Computed properties of Pb3ZnSeTe3 (P3m1)

Pb3ZnSeTe3 was built from Cd3HgSeTe3 (P3m1; itself made from CdTe by substitution) by replacing Hg by Zn, then replacing Cd by Pb.

How was it computed?
Structure relaxed by r2SCAN in the program VASP. Also run on that structure: the hybrid HSE06 (VASP).

Computing times, on virtual CPUs of a shared Intel Xeon server
Method | k-points | One run
r2SCAN (VASP) | 6×6×2 | not given
TASK (VASP) | 6×6×2 | not given
MS2 (GPAW) | 6×6×2 | 9.8 min on 6 CPUs
HSE06 (VASP) | 4×4×1 | not given
One run is the wall time to compute the 8-atom cell from scratch, at fixed geometry with those k-points, plus any analysis of its bands, orbitals and charges, which differs between methods.

The cell's proportions changed by 28% as it relaxed. A machine-learned potential finds that this structure, once disturbed, distorts and gains at least 80 meV per atom. Spin-orbit coupling is left out of the properties listed below, though the crystal holds Pb and Te. Optical values are for the mean permittivity over polarisations, from direct transitions, broadened by 0.1 eV or more, and lack excitons, local fields and phonons. They have a k-mesh of their own (10×10×4), which can leave them a few per cent off. For HSE06 they come from the transitions of r2SCAN, all moved by the difference between the direct gaps, which can jump by a few tenths of an eV where that gap changes its k-point or its bands. The onset of absorption is not the band gap. In tests on known crystals, it was typically 23% too low in PBEsol and 8% too low in r2SCAN, but 9% too high with the hybrid HSE06.

What does the calculation predict?
Property | Method and value
Band gap (eV) | r2SCAN gives 0.88, HSE06 gives 1.13
Formation energy (eV/atom) | r2SCAN gives −0.394
Volume per atom (Å³) | r2SCAN gives 39.30
Onset of strong absorption (10 per μm), in eV | r2SCAN gives 1.87, HSE06 gives 2.12

In r2SCAN the gap is indirect; the valence edge is mainly Te p and Se p. LDA in the program GPAW disagrees on the band gap, giving 0.35 eV. TASK in the program VASP disagrees on the band gap, giving 1.62 eV. mBJ in the program VASP has no result, as it failed a test of convergence.

What is known of its stability?
At 0 K, PBEsol in the program GPAW finds a vibration that is very soft or unstable.

Where are the atoms?
data_Pb3ZnSeTe3
_symmetry_space_group_name_H-M 'P3m1'
_symmetry_Int_Tables_number 156
_cell_length_a 4.372
_cell_length_b 4.372
_cell_length_c 18.99
_cell_angle_alpha 90
_cell_angle_beta 90
_cell_angle_gamma 120
loop_
_atom_site_label
_atom_site_fract_x
_atom_site_fract_y
_atom_site_fract_z
Se1 0.3333 0.6667 0.9453
Pb1 0 0 0.0187
Pb2 0 0 0.4854
Pb3 0.3333 0.6667 0.7649
Te1 0 0 0.2112
Te2 0.3333 0.6667 0.3976
Te3 0 0 0.6765
Zn1 0.3333 0.6667 0.2505